Relaxed structures: BaSrTi2O6

In BaSrTi2O6, one Ti atom in 8 was replaced by V or Zr. All runs used one cell of 40 atoms, in which the atoms and the lattice relaxed.

V substituting for Ti in BaSrTi2O6 (Imm2), 1 in 8, spin-polarized, relaxed in PBE (VASP):
40
Lattice="-0.0042 5.6584 5.6731 0.0042 5.6584 -5.6731 -7.9416 5.6584 0.0059" pbc="T T T"
Sr -7.935 11.3 -5.602
O -1.952 7.099 -4.411
O -5.972 9.896 -4.326
O -7.935 11.318 -2.898
Ba 0 2.829 -2.814
Sr -3.989 8.488 -2.769
Ba -0.004 8.488 -2.818
Ti -5.968 11.317 -2.758
Ti -2 5.624 -2.737
O -2.005 4.237 -1.494
O -5.938 7.061 -1.494
O -1.989 7.057 -1.518
O -5.938 9.914 -1.494
O -1.989 9.919 -1.518
O -5.928 12.721 -1.495
O -3.945 8.488 -0.067
O -7.933 14.146 -0.062
Ba -3.981 5.662 0.02
O -7.925 8.488 -0.03
Ba -3.981 11.313 0.02
V -1.999 2.829 0.101
Ti -6.001 8.488 0.084
Ti -2.004 8.488 0.08
Sr -7.94 11.333 0.071
Ti -5.953 14.146 0.087
O -1.956 4.217 1.262
O -5.955 7.084 1.349
O -1.963 7.077 1.335
O -5.955 9.892 1.349
O -1.963 9.898 1.335
O -5.976 12.738 1.347
O -3.959 5.651 2.766
O -7.939 11.316 2.775
O -3.959 11.324 2.766
Ti -2.005 5.693 2.936
Sr -4.001 8.488 2.905
Ti -5.972 11.317 2.915
O -2.009 7.08 4.179
O -5.932 9.912 4.178
O -3.965 8.488 5.664

Zr substituting for Ti in BaSrTi2O6 (Imm2), 1 in 8, relaxed in PBE (VASP):
40
Lattice="-0.0109 5.705 5.7302 0.0109 5.705 -5.7302 -8.031 5.705 0.0151" pbc="T T T"
Sr -0.013 5.64 -5.646
O -6.021 9.965 -4.375
O -1.952 7.057 -4.32
O -7.967 11.401 -2.934
Ti -2.089 5.771 -2.806
Ba -0.003 8.558 -2.82
Sr -4.082 8.558 -2.738
Ti -6.093 11.409 -2.748
O -1.978 4.313 -1.541
O -5.97 7.119 -1.516
O -1.996 7.11 -1.511
O -5.97 9.996 -1.516
O -1.996 10.005 -1.511
O -6.016 12.812 -1.511
O -3.981 8.558 -0.089
O -8.019 14.263 -0.057
Zr -2.014 2.853 -0.011
Ba -4.051 5.725 0.028
O -7.928 8.558 -0.049
Ba -4.051 11.39 0.028
Sr -0.024 5.77 0.084
Ti -6.024 8.558 0.121
Ti -2.038 8.558 0.112
Ti -6.057 14.263 0.118
O -1.987 7.16 1.339
O -1.987 9.955 1.339
O -1.963 4.353 1.41
O -5.979 7.16 1.368
O -5.979 9.955 1.368
O -6.032 12.855 1.355
O -3.986 5.706 2.812
O -7.977 11.419 2.796
O -3.986 11.409 2.812
Ti -2.1 5.639 2.925
Sr -4.098 8.558 2.907
Ba -0.007 8.558 2.862
Ti -6.104 11.412 2.982
O -1.989 7.097 4.19
O -6.026 10.008 4.219
O -4.097 8.558 5.637
